Relaxed structures: GaP

In GaP, one P atom in 16 was replaced by Si, As or Sn. All runs used one cell of 32 atoms, in which the atoms and the lattice relaxed.

Si substituting for P in GaP (F-43m), 1 in 16, relaxed in PBEsol (VASP):
{"group": "I-43m", "cell": {"a": 10.887}, "sites": [["Ga", "8c", 0.1253, 0.1253, 0.8747], ["Ga", "24g", 0.1244, 0.1244, 0.3744], ["P", "6b", 0, 0, 0.5], ["P", "24g", 0.0007, 0.2508, 0.7492], ["Si", "2a", 0, 0, 0]]}

Si substituting for P in GaP (F-43m), 1 in 16, relaxed in PBE (GPAW):
{"group": "I-43m", "cell": {"a": 11.11}, "sites": [["Ga", "8c", 0.1251, 0.1251, 0.8749], ["Ga", "24g", 0.1245, 0.1245, 0.3745], ["P", "6b", 0, 0, 0.5], ["P", "24g", 0.0006, 0.2508, 0.7492], ["Si", "2a", 0, 0, 0]]}

As substituting for P in GaP (F-43m), 1 in 16, relaxed in PBEsol (VASP):
{"group": "I-43m", "cell": {"a": 10.897}, "sites": [["As", "2a", 0, 0, 0], ["Ga", "8c", 0.1284, 0.1284, 0.1284], ["Ga", "24g", 0.1245, 0.1245, 0.6249], ["P", "6b", 0, 0, 0.5], ["P", "24g", 0, 0.251, 0.749]]}

As substituting for P in GaP (F-43m), 1 in 16, relaxed in PBE (GPAW):
{"group": "I-43m", "cell": {"a": 11.115}, "sites": [["As", "2a", 0, 0, 0], ["Ga", "8c", 0.1282, 0.1282, 0.1282], ["Ga", "24g", 0.1245, 0.1245, 0.6249], ["P", "6b", 0, 0, 0.5], ["P", "24g", 0, 0.2509, 0.7491]]}

Sn substituting for P in GaP (F-43m), 1 in 16, relaxed in PBEsol (VASP):
{"group": "I-43m", "cell": {"a": 10.952}, "sites": [["Ga", "8c", 0.1338, 0.1338, 0.1338], ["Ga", "24g", 0.1233, 0.1233, 0.6252], ["P", "6b", 0, 0, 0.5], ["P", "24g", 0.0004, 0.2529, 0.2529], ["Sn", "2a", 0, 0, 0]]}

Sn substituting for P in GaP (F-43m), 1 in 16, relaxed in PBE (GPAW):
{"group": "I-43m", "cell": {"a": 11.173}, "sites": [["Ga", "8c", 0.133, 0.133, 0.867], ["Ga", "24g", 0.1234, 0.1234, 0.3748], ["P", "6b", 0, 0, 0.5], ["P", "24g", 0.0003, 0.2528, 0.7472], ["Sn", "2a", 0, 0, 0]]}
